Relaxed structures: Fe2O3

In Fe2O3, every O atom was replaced by S or Se. Each began in the structure of Fe2O3, and the atoms and the lattice relaxed within its symmetry.

Fe2O3 (R-3c), spin-polarized, relaxed in r2SCAN (VASP):
{"group": "R-3c", "cell": {"a": 5.093, "c": 13.77}, "sites": [["Fe", "12c", 0, 0, 0.145], ["O", "18e", 0, 0.3055, 0.25]]}

Fe2S3 (R-3c), relaxed in r2SCAN (VASP):
{"group": "R-3c", "cell": {"a": 5.818, "c": 14.01}, "sites": [["Fe", "12c", 0, 0, 0.1594], ["S", "18e", 0, 0.3181, 0.75]]}
